Relaxed structures: La3Al4Ge2

In La3Al4Ge2, one Ge atom in 6 was replaced by Zn, Sn or Bi. All runs used one cell of 27 atoms, in which the atoms and the lattice relaxed.

Zn substituting for Ge in La3Al4Ge2 (C2/m), 1 in 6, relaxed in r2SCAN:
27
Lattice="5.8564 -6.5188 0.0445 -5.8564 -6.5188 -0.0445 1.4768 0 -8.645" pbc="T T T"
La -4.378 -6.519 -8.68
La 1.476 -8.714 -8.633
La 1.476 -4.324 -8.633
Al -1.821 -8.676 -8.153
Al -1.821 -4.361 -8.153
Al 4.008 -6.519 -8.124
Ge 2.384 -10.857 -6.233
Ge 2.38 -6.519 -6.216
Ge 2.384 -2.18 -6.233
La -0.968 -6.519 -5.799
La 4.88 -8.69 -5.719
La 4.88 -4.348 -5.719
Al 1.492 -8.703 -5.314
Al -4.31 -6.519 -5.338
Al 1.492 -4.335 -5.314
Al -0.046 -8.654 -3.298
Al 5.819 -6.519 -3.275
Al -0.046 -4.384 -3.298
La 2.446 -10.842 -2.881
La 2.482 -6.519 -2.896
La 2.446 -2.196 -2.881
Ge -0.898 -10.864 -2.425
Zn -0.926 -6.519 -2.439
Ge -0.898 -2.174 -2.425
Al -2.532 -6.519 -0.569
Al 3.303 -8.695 -0.491
Al 3.303 -4.342 -0.491

Zn substituting for Ge in La3Al4Ge2 (C2/m), 1 in 6, relaxed in PBEsol:
27
Lattice="5.7393 -6.5002 -0.0404 -5.7393 -6.5002 0.0404 1.5718 0 -8.5382" pbc="T T T"
La 1.569 -8.693 -8.526
La -4.169 -6.5 -8.485
La 1.569 -4.308 -8.526
Al 4.047 -6.5 -8.055
Al -1.659 -8.653 -7.996
Al -1.659 -4.347 -7.996
Ge 2.427 -10.826 -6.169
Ge 2.415 -6.5 -6.161
Ge 2.427 -2.175 -6.169
La 4.851 -8.66 -5.695
La -0.88 -6.5 -5.69
La 4.851 -4.34 -5.695
Al 1.522 -8.676 -5.272
Al 1.522 -4.324 -5.272
Al -4.171 -6.5 -5.215
Al 5.781 -6.5 -3.286
Al 0.019 -8.628 -3.237
Al 0.019 -4.373 -3.237
La 2.452 -10.806 -2.882
La 2.493 -6.5 -2.904
La 2.452 -2.194 -2.882
Ge -0.842 -10.83 -2.378
Zn -0.863 -6.5 -2.385
Ge -0.842 -2.17 -2.378
Al 3.235 -8.668 -0.543
Al -2.486 -6.5 -0.538
Al 3.235 -4.332 -0.543

Zn substituting for Ge in La3Al4Ge2 (C2/m), 1 in 6, relaxed in r2SCAN+SOC:
27
Lattice="5.8544 -6.5185 0.0438 -5.8544 -6.5185 -0.0438 1.4774 0 -8.642" pbc="T T T"
La -4.374 -6.518 -8.677
La 1.477 -8.713 -8.63
La 1.477 -4.324 -8.63
Al -1.82 -8.676 -8.151
Al -1.82 -4.361 -8.151
Al 4.009 -6.518 -8.12
Ge 2.385 -10.857 -6.23
Ge 2.38 -6.518 -6.213
Ge 2.385 -2.18 -6.23
La -0.967 -6.518 -5.797
La 4.879 -8.69 -5.718
La 4.879 -4.347 -5.718
Al 1.493 -8.703 -5.312
Al -4.311 -6.518 -5.339
Al 1.493 -4.334 -5.312
Al -0.047 -8.653 -3.297
Al 5.819 -6.518 -3.273
Al -0.047 -4.384 -3.297
La 2.445 -10.842 -2.88
La 2.481 -6.518 -2.895
La 2.445 -2.195 -2.88
Ge -0.898 -10.863 -2.425
Zn -0.921 -6.518 -2.436
Ge -0.898 -2.174 -2.425
Al -2.53 -6.518 -0.569
Al 3.301 -8.695 -0.491
Al 3.301 -4.342 -0.491

Zn substituting for Ge in La3Al4Ge2 (C2/m), 1 in 6, relaxed in HSE06:
27
Lattice="5.8252 -6.5214 0.0179 -5.8252 -6.5214 -0.0179 1.508 0 -8.617" pbc="T T T"
La 1.507 -8.722 -8.602
La -4.316 -6.521 -8.624
La 1.507 -4.321 -8.602
Al -1.774 -8.681 -8.115
Al 4.02 -6.521 -8.115
Al -1.774 -4.362 -8.115
Ge 2.402 -10.861 -6.219
Ge 2.394 -6.521 -6.202
Ge 2.402 -2.182 -6.219
La -0.937 -6.521 -5.778
La 4.879 -8.692 -5.718
La 4.879 -4.351 -5.718
Al 1.505 -8.708 -5.301
Al -4.263 -6.521 -5.296
Al 1.505 -4.335 -5.301
Al -0.025 -8.666 -3.286
Al 5.806 -6.521 -3.288
Al -0.025 -4.377 -3.286
La 2.447 -10.842 -2.881
La 2.488 -6.521 -2.901
La 2.447 -2.201 -2.881
Ge -0.883 -10.87 -2.41
Zn -0.906 -6.521 -2.421
Ge -0.883 -2.172 -2.41
Al 3.285 -8.699 -0.502
Al -2.525 -6.521 -0.546
Al 3.285 -4.344 -0.502

Zn substituting for Ge in La3Al4Ge2 (C2/m), 1 in 6, relaxed in HSEsol:
27
Lattice="5.769 -6.484 -0.0026 -5.769 -6.484 0.0026 1.5236 0 -8.5508" pbc="T T T"
La 1.522 -8.672 -8.536
La -4.245 -6.484 -8.536
La 1.522 -4.296 -8.536
Al 4.008 -6.484 -8.058
Al -1.728 -8.631 -8.036
Al -1.728 -4.337 -8.036
Ge 2.4 -10.799 -6.174
Ge 2.39 -6.484 -6.16
Ge 2.4 -2.169 -6.174
La 4.848 -8.641 -5.684
La -0.911 -6.484 -5.722
La 4.848 -4.327 -5.684
Al 1.506 -8.657 -5.267
Al 1.506 -4.311 -5.267
Al -4.207 -6.484 -5.242
Al -0.01 -8.614 -3.253
Al 5.769 -6.484 -3.272
Al -0.01 -4.355 -3.253
La 2.437 -10.779 -2.869
La 2.478 -6.484 -2.889
La 2.437 -2.189 -2.869
Ge -0.865 -10.807 -2.388
Zn -0.889 -6.484 -2.401
Ge -0.865 -2.161 -2.388
Al 3.254 -8.648 -0.515
Al -2.498 -6.484 -0.542
Al 3.254 -4.32 -0.515

Sn substituting for Ge in La3Al4Ge2 (C2/m), 1 in 6, relaxed in r2SCAN:
27
Lattice="5.8666 -6.5434 0.0295 -5.8666 -6.5434 -0.0295 1.5019 0 -8.6705" pbc="T T T"
La 1.498 -8.762 -8.652
La 1.498 -4.325 -8.652
La 7.347 -6.543 -8.625
Al -1.8 -8.745 -8.146
Al 4.041 -6.543 -8.15
Al -1.8 -4.342 -8.146
Ge 2.393 -6.543 -6.256
Ge 2.404 -10.908 -6.248
Ge 2.404 -2.179 -6.248
La 4.912 -8.705 -5.759
La -0.949 -6.543 -5.811
La 4.912 -4.381 -5.759
Al 1.539 -8.733 -5.355
Al 1.539 -4.353 -5.355
Al -4.315 -6.543 -5.348
Al 0.011 -8.826 -3.369
Al 0.011 -4.261 -3.369
Al 5.854 -6.543 -3.301
La 2.457 -10.889 -2.891
La 2.493 -6.543 -2.913
La 2.457 -2.198 -2.891
Ge -0.905 -10.935 -2.411
Sn -0.884 -6.543 -2.413
Ge -0.905 -2.152 -2.411
Al 3.286 -8.718 -0.511
Al -2.656 -6.543 -0.47
Al 3.286 -4.368 -0.511

Sn substituting for Ge in La3Al4Ge2 (C2/m), 1 in 6, relaxed in PBEsol:
27
Lattice="5.7493 -6.5278 -0.0559 -5.7493 -6.5278 0.0559 1.5974 0 -8.5625" pbc="T T T"
La 7.321 -6.528 -8.597
La 1.59 -8.746 -8.545
La 1.59 -4.309 -8.545
Al 4.077 -6.528 -8.084
Al -1.636 -8.724 -7.988
Al -1.636 -4.331 -7.988
Ge 2.447 -10.883 -6.184
Ge 2.433 -6.528 -6.198
Ge 2.447 -2.173 -6.184
La 4.883 -8.681 -5.734
La -0.857 -6.528 -5.703
La 4.883 -4.374 -5.734
Al 1.566 -8.711 -5.313
Al 1.566 -4.344 -5.313
Al -4.163 -6.528 -5.214
Al 0.077 -8.801 -3.302
Al 5.812 -6.528 -3.313
Al 0.077 -4.255 -3.302
La 2.466 -10.861 -2.892
La 2.501 -6.528 -2.922
La 2.466 -2.194 -2.892
Ge -0.852 -10.907 -2.363
Sn -0.822 -6.528 -2.36
Ge -0.852 -2.148 -2.363
Al 3.215 -8.697 -0.564
Al 3.215 -4.359 -0.564
Al -2.609 -6.528 -0.443

Sn substituting for Ge in La3Al4Ge2 (C2/m), 1 in 6, relaxed in r2SCAN+SOC:
27
Lattice="5.8654 -6.5415 0.0301 -5.8654 -6.5415 -0.0301 1.5007 0 -8.6683" pbc="T T T"
La 1.496 -8.759 -8.65
La 1.496 -4.324 -8.65
La 7.346 -6.542 -8.622
Al -1.805 -8.742 -8.148
Al 4.037 -6.542 -8.149
Al -1.805 -4.341 -8.148
Ge 2.395 -6.542 -6.251
Ge 2.406 -10.905 -6.243
Ge 2.406 -2.178 -6.243
La 4.91 -8.703 -5.757
La -0.949 -6.542 -5.811
La 4.91 -4.38 -5.757
Al 1.534 -8.731 -5.356
Al -4.318 -6.542 -5.35
Al 1.534 -4.352 -5.356
Al 0.013 -8.823 -3.365
Al 0.013 -4.26 -3.365
Al 5.855 -6.542 -3.297
La 2.455 -10.886 -2.889
La 2.493 -6.542 -2.913
La 2.455 -2.197 -2.889
Ge -0.908 -10.932 -2.413
Sn -0.886 -6.542 -2.415
Ge -0.908 -2.151 -2.413
Al 3.289 -8.716 -0.508
Al -2.65 -6.542 -0.467
Al 3.289 -4.367 -0.508

Sn substituting for Ge in La3Al4Ge2 (C2/m), 1 in 6, relaxed in HSE06:
27
Lattice="5.8337 -6.5361 0.0086 -5.8337 -6.5361 -0.0086 1.5242 0 -8.64" pbc="T T T"
La 1.52 -8.752 -8.622
La 7.338 -6.536 -8.615
La 1.52 -4.32 -8.622
Al -1.76 -8.734 -8.111
Al 4.05 -6.536 -8.133
Al -1.76 -4.338 -8.111
Ge 2.414 -10.896 -6.232
Ge 2.401 -6.536 -6.241
Ge 2.414 -2.176 -6.232
La 4.902 -8.695 -5.751
La -0.924 -6.536 -5.783
La 4.902 -4.377 -5.751
Al 1.544 -8.724 -5.339
Al -4.275 -6.536 -5.311
Al 1.544 -4.349 -5.339
Al 0.025 -8.811 -3.352
Al 0.025 -4.261 -3.352
Al 5.837 -6.536 -3.306
La 2.453 -10.878 -2.887
La 2.494 -6.536 -2.914
La 2.453 -2.195 -2.887
Ge -0.892 -10.921 -2.396
Sn -0.871 -6.536 -2.398
Ge -0.892 -2.151 -2.396
Al 3.267 -8.709 -0.519
Al -2.635 -6.536 -0.457
Al 3.267 -4.363 -0.519

Sn substituting for Ge in La3Al4Ge2 (C2/m), 1 in 6, relaxed in HSEsol:
27
Lattice="5.7779 -6.4998 -0.0127 -5.7779 -6.4998 0.0127 1.541 0 -8.5744" pbc="T T T"
La 1.536 -8.704 -8.557
La 7.298 -6.5 -8.57
La 1.536 -4.295 -8.557
Al 4.04 -6.5 -8.076
Al -1.71 -8.686 -8.031
Al -1.71 -4.314 -8.031
Ge 2.41 -10.835 -6.191
Ge 2.397 -6.5 -6.201
Ge 2.41 -2.164 -6.191
La 4.873 -8.646 -5.718
La -0.897 -6.5 -5.729
La 4.873 -4.353 -5.718
Al 1.549 -8.675 -5.303
Al -4.213 -6.5 -5.253
Al 1.549 -4.325 -5.303
Al 0.037 -8.761 -3.322
Al 5.795 -6.5 -3.296
Al 0.037 -4.238 -3.322
La 2.445 -10.816 -2.876
La 2.483 -6.5 -2.902
La 2.445 -2.183 -2.876
Ge -0.871 -10.86 -2.371
Sn -0.85 -6.5 -2.373
Ge -0.871 -2.14 -2.371
Al 3.235 -8.66 -0.534
Al -2.612 -6.5 -0.452
Al 3.235 -4.339 -0.534

Bi substituting for Ge in La3Al4Ge2 (C2/m), 1 in 6, relaxed in r2SCAN:
27
Lattice="5.8655 -6.5629 0.0134 -5.8655 -6.5629 -0.0134 1.5255 0 -8.6728" pbc="T T T"
La 1.517 -8.806 -8.647
La 7.361 -6.563 -8.64
La 1.517 -4.32 -8.647
Al -1.773 -8.784 -8.13
Al 4.071 -6.563 -8.147
Al -1.773 -4.342 -8.13
Ge 2.42 -10.947 -6.25
Ge 2.403 -6.563 -6.272
Ge 2.42 -2.179 -6.25
La 4.926 -8.728 -5.77
La -0.923 -6.563 -5.817
La 4.926 -4.398 -5.77
Al 1.57 -8.76 -5.364
Al 1.57 -4.366 -5.364
Al -4.308 -6.563 -5.344
Al 0.03 -8.923 -3.407
Al 0.03 -4.203 -3.407
Al 5.875 -6.563 -3.315
La 2.466 -10.911 -2.891
La 2.515 -6.563 -2.937
La 2.466 -2.215 -2.891
Ge -0.899 -10.984 -2.394
Bi -0.86 -6.563 -2.402
Ge -0.899 -2.142 -2.394
Al 3.275 -8.736 -0.521
Al 3.275 -4.389 -0.521
Al -2.722 -6.563 -0.43

Bi substituting for Ge in La3Al4Ge2 (C2/m), 1 in 6, relaxed in PBEsol:
27
Lattice="5.7514 -6.547 -0.0696 -5.7514 -6.547 0.0696 1.6183 0 -8.5675" pbc="T T T"
La 7.332 -6.547 -8.612
La 1.607 -8.79 -8.543
La 1.607 -4.304 -8.543
Al 4.109 -6.547 -8.082
Al -1.608 -8.763 -7.973
Al -1.608 -4.331 -7.973
Ge 2.46 -10.921 -6.191
Ge 2.441 -6.547 -6.218
Ge 2.46 -2.173 -6.191
La 4.9 -8.702 -5.746
La -0.834 -6.547 -5.708
La 4.9 -4.392 -5.746
Al 1.6 -8.737 -5.321
Al 1.6 -4.357 -5.321
Al -4.157 -6.547 -5.21
Al 0.09 -8.895 -3.343
Al 5.832 -6.547 -3.328
Al 0.09 -4.199 -3.343
La 2.478 -10.885 -2.894
La 2.521 -6.547 -2.944
La 2.478 -2.209 -2.894
Ge -0.847 -10.956 -2.346
Bi -0.797 -6.547 -2.345
Ge -0.847 -2.138 -2.346
Al 3.203 -8.715 -0.574
Al 3.203 -4.379 -0.574
Al -2.684 -6.547 -0.409

Bi substituting for Ge in La3Al4Ge2 (C2/m), 1 in 6, relaxed in r2SCAN+SOC:
27
Lattice="5.8642 -6.5607 0.0141 -5.8642 -6.5607 -0.0141 1.5241 0 -8.6716" pbc="T T T"
La 1.516 -8.803 -8.646
La 7.358 -6.561 -8.638
La 1.516 -4.319 -8.646
Al -1.771 -8.781 -8.128
Al 4.07 -6.561 -8.145
Al -1.771 -4.34 -8.128
Ge 2.415 -10.943 -6.253
Ge 2.398 -6.561 -6.274
Ge 2.415 -2.178 -6.253
La 4.926 -8.725 -5.77
La -0.921 -6.561 -5.817
La 4.926 -4.397 -5.77
Al 1.572 -8.757 -5.361
Al 1.572 -4.364 -5.361
Al -4.302 -6.561 -5.339
Al 0.027 -8.92 -3.409
Al 0.027 -4.201 -3.409
Al 5.869 -6.561 -3.318
La 2.464 -10.908 -2.89
La 2.513 -6.561 -2.935
La 2.464 -2.214 -2.89
Ge -0.896 -10.98 -2.391
Bi -0.859 -6.561 -2.4
Ge -0.896 -2.141 -2.391
Al 3.273 -8.733 -0.522
Al 3.273 -4.388 -0.522
Al -2.723 -6.561 -0.43

Bi substituting for Ge in La3Al4Ge2 (C2/m), 1 in 6, relaxed in HSE06:
27
Lattice="5.833 -6.5535 -0.0057 -5.833 -6.5535 0.0057 1.5452 0 -8.6416" pbc="T T T"
La 1.537 -8.792 -8.618
La 7.348 -6.554 -8.628
La 1.537 -4.315 -8.618
Al -1.735 -8.771 -8.094
Al 4.077 -6.554 -8.13
Al -1.735 -4.336 -8.094
Ge 2.415 -6.554 -6.251
Ge 2.431 -10.931 -6.23
Ge 2.431 -2.176 -6.23
La 4.917 -8.716 -5.762
La -0.9 -6.554 -5.788
La 4.917 -4.391 -5.762
Al 1.57 -8.746 -5.351
Al 1.57 -4.361 -5.351
Al -4.275 -6.554 -5.311
Al 0.049 -8.902 -3.384
Al 0.049 -4.205 -3.384
Al 5.861 -6.554 -3.315
La 2.463 -10.897 -2.886
La 2.509 -6.554 -2.931
La 2.463 -2.21 -2.886
Ge -0.892 -10.965 -2.386
Bi -0.852 -6.554 -2.391
Ge -0.892 -2.142 -2.386
Al 3.259 -8.724 -0.526
Al 3.259 -4.383 -0.526
Al -2.703 -6.554 -0.421

Bi substituting for Ge in La3Al4Ge2 (C2/m), 1 in 6, relaxed in HSEsol:
27
Lattice="5.7776 -6.5156 -0.0255 -5.7776 -6.5156 0.0255 1.56 0 -8.5771" pbc="T T T"
La 1.55 -8.74 -8.554
La 7.308 -6.516 -8.583
La 1.55 -4.291 -8.554
Al 4.063 -6.516 -8.076
Al -1.693 -8.72 -8.02
Al -1.693 -4.311 -8.02
Ge 2.428 -10.867 -6.187
Ge 2.412 -6.516 -6.209
Ge 2.428 -2.164 -6.187
La 4.887 -8.665 -5.729
La -0.875 -6.516 -5.735
La 4.887 -4.366 -5.729
Al 1.572 -8.695 -5.317
Al -4.215 -6.516 -5.255
Al 1.572 -4.337 -5.317
Al 0.061 -8.848 -3.354
Al 0.061 -4.183 -3.354
Al 5.819 -6.516 -3.304
La 2.453 -10.834 -2.873
La 2.497 -6.516 -2.92
La 2.453 -2.197 -2.873
Ge -0.873 -10.901 -2.363
Bi -0.834 -6.516 -2.368
Ge -0.873 -2.131 -2.363
Al 3.23 -8.674 -0.538
Al 3.23 -4.357 -0.538
Al -2.671 -6.516 -0.411
